Relaxed structures: InGa2Al3P6

In InGa2Al3P6, a fraction x of the P atoms was replaced by N. Every composition used one cell of 12 atoms with 6 of these sites, and the atoms and the lattice relaxed.

InGa2Al3P6 (Cm), relaxed in PBEsol (VASP):
{"group": "Cm", "cell": {"a": 20.301, "b": 3.909, "c": 6.765, "beta": 109.31}, "sites": [["Al", "2a", 0.1667, 0.5, 0.9998], ["Al", "2a", 0.3352, 0.5, 0.5002], ["Al", "2a", 0.4984, 0, 0.5], ["Ga", "2a", 0.3349, 0, 0.0044], ["Ga", "2a", 0.4983, 0.5, 0.9954], ["In", "2a", 0.166, 0, 0.5007], ["P", "2a", 0.0348, 0, 0.3667], ["P", "2a", 0.0416, 0.5, 0.8749], ["P", "2a", 0.211, 0, 0.8927], ["P", "2a", 0.2131, 0.5, 0.3644], ["P", "2a", 0.3743, 0.5, 0.8739], ["P", "2a", 0.3755, 0, 0.377]]}

InGa2Al3P6 (Cm), relaxed in SCAN (VASP):
{"group": "Cm", "cell": {"a": 20.318, "b": 3.913, "c": 6.77, "beta": 109.36}, "sites": [["Al", "2a", 0.1666, 0.5, 0.0005], ["Al", "2a", 0.3353, 0.5, 0.4994], ["Al", "2a", 0.4989, 0, 0.4996], ["Ga", "2a", 0.3345, 0, 0.005], ["Ga", "2a", 0.4977, 0.5, 0.9946], ["In", "2a", 0.1665, 0, 0.5008], ["P", "2a", 0.0352, 0, 0.3671], ["P", "2a", 0.0416, 0.5, 0.8741], ["P", "2a", 0.2105, 0, 0.8931], ["P", "2a", 0.2134, 0.5, 0.3646], ["P", "2a", 0.3736, 0.5, 0.8725], ["P", "2a", 0.3762, 0, 0.3788]]}

InGa2Al3P6 (Cm), relaxed in PBE (SIESTA):
{"group": "Cm", "cell": {"a": 20.593, "b": 3.962, "c": 6.862, "beta": 109.38}, "sites": [["Al", "2a", 0.1668, 0.5, 0.0002], ["Al", "2a", 0.3352, 0.5, 0.4995], ["Al", "2a", 0.4983, 0, 0.5003], ["Ga", "2a", 0.3347, 0, 0.0046], ["Ga", "2a", 0.4985, 0.5, 0.9953], ["In", "2a", 0.1661, 0, 0.5005], ["P", "2a", 0.0345, 0, 0.3683], ["P", "2a", 0.0423, 0.5, 0.8737], ["P", "2a", 0.2104, 0, 0.8933], ["P", "2a", 0.2134, 0.5, 0.3636], ["P", "2a", 0.374, 0.5, 0.8715], ["P", "2a", 0.3758, 0, 0.3793]]}

InGa2Al3P5N (Cm), relaxed in SCAN (VASP):
{"group": "Cm", "cell": {"a": 19.643, "b": 3.775, "c": 6.579, "beta": 109.14}, "sites": [["Al", "2a", 0.1642, 0.5, 0.997], ["Al", "2a", 0.3447, 0.5, 0.473], ["Al", "2a", 0.4803, 0, 0.4789], ["Ga", "2a", 0.3413, 0, 0.0421], ["Ga", "2a", 0.4988, 0.5, 0.9979], ["In", "2a", 0.1678, 0, 0.5091], ["N", "2a", 0.3771, 0, 0.3807], ["P", "2a", 0.0309, 0, 0.3708], ["P", "2a", 0.0381, 0.5, 0.8594], ["P", "2a", 0.2145, 0, 0.9055], ["P", "2a", 0.2183, 0.5, 0.3638], ["P", "2a", 0.374, 0.5, 0.8718]]}

InGa2Al3P5N (Cm), relaxed in PBE (SIESTA):
{"group": "Cm", "cell": {"a": 19.911, "b": 3.832, "c": 6.673, "beta": 109.22}, "sites": [["Al", "2a", 0.1636, 0.5, 0.9943], ["Al", "2a", 0.345, 0.5, 0.474], ["Al", "2a", 0.4809, 0, 0.4808], ["Ga", "2a", 0.3411, 0, 0.0416], ["Ga", "2a", 0.4987, 0.5, 0], ["In", "2a", 0.1686, 0, 0.5079], ["N", "2a", 0.3773, 0, 0.3818], ["P", "2a", 0.031, 0, 0.3734], ["P", "2a", 0.0377, 0.5, 0.8604], ["P", "2a", 0.214, 0, 0.9046], ["P", "2a", 0.2185, 0.5, 0.3606], ["P", "2a", 0.3737, 0.5, 0.8706]]}

InGa2Al3P2N4 (Cm), relaxed in PBEsol (VASP):
{"group": "Cm", "cell": {"a": 17.796, "b": 3.444, "c": 5.918, "beta": 108.23}, "sites": [["Al", "2a", 0.1784, 0, 0.8737], ["Al", "2a", 0.3433, 0, 0.7128], ["Al", "2a", 0.486, 0, 0.493], ["Ga", "2a", 0.0031, 0, 0.9973], ["Ga", "2a", 0.1528, 0.5, 0.2884], ["In", "2a", 0.3409, 0.5, 0.1447], ["N", "2a", 0.1215, 0, 0.1035], ["N", "2a", 0.2902, 0, 0.9394], ["N", "2a", 0.4568, 0, 0.7985], ["N", "2a", 0.4677, 0.5, 0.2999], ["P", "2a", 0.1207, 0.5, 0.6301], ["P", "2a", 0.2884, 0.5, 0.4687]]}

InGa2Al3P2N4 (Cm), relaxed in SCAN (VASP):
{"group": "Cm", "cell": {"a": 17.778, "b": 3.452, "c": 5.915, "beta": 108.3}, "sites": [["Al", "2a", 0.1778, 0, 0.8713], ["Al", "2a", 0.3426, 0, 0.712], ["Al", "2a", 0.4866, 0, 0.4954], ["Ga", "2a", 0.0031, 0, 0.9992], ["Ga", "2a", 0.1533, 0.5, 0.2883], ["In", "2a", 0.3409, 0.5, 0.1439], ["N", "2a", 0.1217, 0, 0.1023], ["N", "2a", 0.2898, 0, 0.9384], ["N", "2a", 0.4562, 0, 0.7982], ["N", "2a", 0.4676, 0.5, 0.3027], ["P", "2a", 0.121, 0.5, 0.6296], ["P", "2a", 0.2891, 0.5, 0.4689]]}

InGa2Al3P2N4 (Cm), relaxed in PBE (SIESTA):
{"group": "Cm", "cell": {"a": 18.021, "b": 3.501, "c": 6.007, "beta": 108.18}, "sites": [["Al", "2a", 0.1775, 0, 0.8708], ["Al", "2a", 0.3427, 0, 0.7114], ["Al", "2a", 0.4862, 0, 0.4939], ["Ga", "2a", 0.0033, 0, 0.9971], ["Ga", "2a", 0.1539, 0.5, 0.2921], ["In", "2a", 0.3406, 0.5, 0.1434], ["N", "2a", 0.1224, 0, 0.1039], ["N", "2a", 0.2893, 0, 0.9365], ["N", "2a", 0.4561, 0, 0.7965], ["N", "2a", 0.4678, 0.5, 0.3019], ["P", "2a", 0.1204, 0.5, 0.6318], ["P", "2a", 0.2897, 0.5, 0.4708]]}

InGa2Al3PN5 (Cm), relaxed in SCAN (VASP):
{"group": "Cm", "cell": {"a": 17.317, "b": 3.307, "c": 5.74, "beta": 108.82}, "sites": [["Al", "2a", 0.1769, 0, 0.8756], ["Al", "2a", 0.3309, 0, 0.6671], ["Al", "2a", 0.4852, 0, 0.489], ["Ga", "2a", 0.0019, 0, 0.9958], ["Ga", "2a", 0.1719, 0.5, 0.3176], ["In", "2a", 0.3349, 0.5, 0.1634], ["N", "2a", 0.1291, 0, 0.1225], ["N", "2a", 0.2887, 0, 0.9314], ["N", "2a", 0.2942, 0.5, 0.4818], ["N", "2a", 0.4513, 0, 0.7827], ["N", "2a", 0.4639, 0.5, 0.2985], ["P", "2a", 0.121, 0.5, 0.6244]]}

InGa2Al3PN5 (Cm), relaxed in PBE (SIESTA):
{"group": "Cm", "cell": {"a": 17.565, "b": 3.354, "c": 5.825, "beta": 108.78}, "sites": [["Al", "2a", 0.1769, 0, 0.8748], ["Al", "2a", 0.3311, 0, 0.6667], ["Al", "2a", 0.4852, 0, 0.4887], ["Ga", "2a", 0.0016, 0, 0.9943], ["Ga", "2a", 0.1718, 0.5, 0.3183], ["In", "2a", 0.3347, 0.5, 0.1641], ["N", "2a", 0.1295, 0, 0.1228], ["N", "2a", 0.2886, 0, 0.9303], ["N", "2a", 0.2944, 0.5, 0.4837], ["N", "2a", 0.4511, 0, 0.7816], ["N", "2a", 0.4643, 0.5, 0.2991], ["P", "2a", 0.1207, 0.5, 0.6258]]}

InGa2Al3N6 (Cm), relaxed in PBEsol (VASP):
{"group": "Cm", "cell": {"a": 16.606, "b": 3.192, "c": 5.532, "beta": 109.38}, "sites": [["Al", "2a", 0.1679, 0.5, 0.0016], ["Al", "2a", 0.3359, 0.5, 0.499], ["Al", "2a", 0.4968, 0, 0.4995], ["Ga", "2a", 0.3344, 0, 0.0084], ["Ga", "2a", 0.4983, 0.5, 0.993], ["In", "2a", 0.1658, 0, 0.4991], ["N", "2a", 0.0297, 0, 0.3679], ["N", "2a", 0.0445, 0.5, 0.8698], ["N", "2a", 0.2096, 0, 0.9027], ["N", "2a", 0.2172, 0.5, 0.3552], ["N", "2a", 0.3728, 0.5, 0.8659], ["N", "2a", 0.3767, 0, 0.3878]]}

InGa2Al3N6 (Cm), relaxed in SCAN (VASP):
{"group": "Cm", "cell": {"a": 16.592, "b": 3.189, "c": 5.527, "beta": 109.45}, "sites": [["Al", "2a", 0.1686, 0.5, 0.0017], ["Al", "2a", 0.3355, 0.5, 0.4964], ["Al", "2a", 0.4966, 0, 0.5021], ["Ga", "2a", 0.3348, 0, 0.0072], ["Ga", "2a", 0.4983, 0.5, 0.9947], ["In", "2a", 0.1655, 0, 0.4979], ["N", "2a", 0.0293, 0, 0.3708], ["N", "2a", 0.0452, 0.5, 0.8718], ["N", "2a", 0.2095, 0, 0.9023], ["N", "2a", 0.2172, 0.5, 0.3545], ["N", "2a", 0.3727, 0.5, 0.8629], ["N", "2a", 0.3767, 0, 0.3879]]}

InGa2Al3N6 (Cm), relaxed in PBE (SIESTA):
{"group": "Cm", "cell": {"a": 16.791, "b": 3.23, "c": 5.597, "beta": 109.34}, "sites": [["Al", "2a", 0.1679, 0.5, 0.0014], ["Al", "2a", 0.3361, 0.5, 0.4989], ["Al", "2a", 0.4967, 0, 0.4999], ["Ga", "2a", 0.3344, 0, 0.0091], ["Ga", "2a", 0.4984, 0.5, 0.9927], ["In", "2a", 0.166, 0, 0.4989], ["N", "2a", 0.0292, 0, 0.3689], ["N", "2a", 0.0451, 0.5, 0.8689], ["N", "2a", 0.2092, 0, 0.9035], ["N", "2a", 0.2177, 0.5, 0.3536], ["N", "2a", 0.3724, 0.5, 0.8641], ["N", "2a", 0.377, 0, 0.3902]]}
